Relaxed structures: Ni3CuAl4

One point defect at a time was put into Ni3CuAl4: Cu-on-Al antisite; Ni vacancy; Al-on-Cu antisite. The perfect cell has 32 atoms. Its lattice was held, and the atoms relaxed.

Ni3CuAl4 (Im-3m), relaxed in r2SCAN+rVV10:
{"group": "Im-3m", "cell": {"a": 5.755}, "sites": [["Al", "8c", 0.25, 0.25, 0.25], ["Cu", "2a", 0, 0, 0], ["Ni", "6b", 0, 0, 0.5]]}

A neutral Cu-on-Al antisite in Ni3CuAl4 (Im-3m), 32-atom cell, relaxed in r2SCAN:
{"group": "R-3m", "cell": {"a": 8.156, "c": 19.978}, "sites": [["Al", "3b", 0, 0, 0.5], ["Al", "6c", 0, 0, 0.2492], ["Al", "9d", 0, 0.5, 0.5], ["Al", "9e", 0, 0.5, 0], ["Al", "18h", 0.0037, 0.5019, 0.7484], ["Cu", "3a", 0, 0, 0], ["Cu", "6c", 0, 0, 0.1238], ["Cu", "6c", 0, 0, 0.375], ["Ni", "18h", 0.001, 0.5005, 0.1254], ["Ni", "18h", 0.0054, 0.5027, 0.376]]}

A neutral Cu-on-Al antisite in Ni3CuAl4 (Im-3m), 32-atom cell, relaxed in PBEsol:
{"group": "R-3m", "cell": {"a": 8.151, "c": 19.967}, "sites": [["Al", "3b", 0, 0, 0.5], ["Al", "6c", 0, 0, 0.2491], ["Al", "9d", 0, 0.5, 0.5], ["Al", "9e", 0, 0.5, 0], ["Al", "18h", 0.0042, 0.5021, 0.7482], ["Cu", "3a", 0, 0, 0], ["Cu", "6c", 0, 0, 0.1237], ["Cu", "6c", 0, 0, 0.375], ["Ni", "18h", 0.0012, 0.5006, 0.1255], ["Ni", "18h", 0.0054, 0.5027, 0.376]]}

A neutral Cu-on-Al antisite in Ni3CuAl4 (Im-3m), 32-atom cell, relaxed in r2SCAN+rVV10:
{"group": "R-3m", "cell": {"a": 8.138, "c": 19.935}, "sites": [["Al", "3a", 0, 0, 0], ["Al", "6c", 0, 0, 0.2508], ["Al", "9d", 0, 0.5, 0.5], ["Al", "9e", 0, 0.5, 0], ["Al", "18h", 0.0037, 0.5019, 0.2484], ["Cu", "3b", 0, 0, 0.5], ["Cu", "6c", 0, 0, 0.125], ["Cu", "6c", 0, 0, 0.3763], ["Ni", "18h", 0.001, 0.5005, 0.6254], ["Ni", "18h", 0.0051, 0.5025, 0.876]]}

A neutral Ni vacancy in Ni3CuAl4 (Im-3m), 32-atom cell, relaxed in r2SCAN:
{"group": "I4/mmm", "cell": {"a": 8.156, "c": 11.534}, "sites": [["Al", "16n", 0, 0.2469, 0.1228], ["Al", "16n", 0, 0.2508, 0.3743], ["Cu", "4c", 0, 0.5, 0], ["Cu", "4e", 0, 0, 0.2507], ["Ni", "2b", 0, 0, 0.5], ["Ni", "4d", 0, 0.5, 0.25], ["Ni", "8f", 0.25, 0.25, 0.25], ["Ni", "8h", 0.2478, 0.2478, 0.5]]}

A neutral Ni vacancy in Ni3CuAl4 (Im-3m), 32-atom cell, relaxed in PBEsol:
{"group": "I4/mmm", "cell": {"a": 8.151, "c": 11.528}, "sites": [["Al", "16n", 0, 0.2465, 0.1227], ["Al", "16n", 0, 0.2509, 0.3743], ["Cu", "4c", 0, 0.5, 0], ["Cu", "4e", 0, 0, 0.2509], ["Ni", "2b", 0, 0, 0.5], ["Ni", "4d", 0, 0.5, 0.25], ["Ni", "8f", 0.25, 0.25, 0.25], ["Ni", "8h", 0.2477, 0.2477, 0.5]]}

A neutral Ni vacancy in Ni3CuAl4 (Im-3m), 32-atom cell, relaxed in r2SCAN+rVV10:
{"group": "I4/mmm", "cell": {"a": 8.138, "c": 11.509}, "sites": [["Al", "16n", 0, 0.2467, 0.1227], ["Al", "16n", 0, 0.2509, 0.3743], ["Cu", "4c", 0, 0.5, 0], ["Cu", "4e", 0, 0, 0.2508], ["Ni", "2b", 0, 0, 0.5], ["Ni", "4d", 0, 0.5, 0.25], ["Ni", "8f", 0.25, 0.25, 0.25], ["Ni", "8h", 0.2477, 0.2477, 0.5]]}

A neutral Al-on-Cu antisite in Ni3CuAl4 (Im-3m), 32-atom cell, relaxed in r2SCAN:
{"group": "Fm-3m", "cell": {"a": 11.534}, "sites": [["Al", "4a", 0, 0, 0], ["Al", "32f", 0.1242, 0.1242, 0.3758], ["Al", "32f", 0.1285, 0.1285, 0.1285], ["Cu", "4b", 0, 0, 0.5], ["Cu", "8c", 0.25, 0.25, 0.25], ["Ni", "24d", 0, 0.25, 0.25], ["Ni", "24e", 0, 0, 0.2448]]}

A neutral Al-on-Cu antisite in Ni3CuAl4 (Im-3m), 32-atom cell, relaxed in PBEsol:
{"group": "Fm-3m", "cell": {"a": 11.528}, "sites": [["Al", "4a", 0, 0, 0], ["Al", "32f", 0.1242, 0.1242, 0.3758], ["Al", "32f", 0.1286, 0.1286, 0.1286], ["Cu", "4b", 0, 0, 0.5], ["Cu", "8c", 0.25, 0.25, 0.25], ["Ni", "24d", 0, 0.25, 0.25], ["Ni", "24e", 0, 0, 0.2448]]}

A neutral Al-on-Cu antisite in Ni3CuAl4 (Im-3m), 32-atom cell, relaxed in r2SCAN+rVV10:
{"group": "Fm-3m", "cell": {"a": 11.509}, "sites": [["Al", "4a", 0, 0, 0], ["Al", "32f", 0.1242, 0.1242, 0.3758], ["Al", "32f", 0.1285, 0.1285, 0.1285], ["Cu", "4b", 0, 0, 0.5], ["Cu", "8c", 0.25, 0.25, 0.25], ["Ni", "24d", 0, 0.25, 0.25], ["Ni", "24e", 0, 0, 0.2449]]}
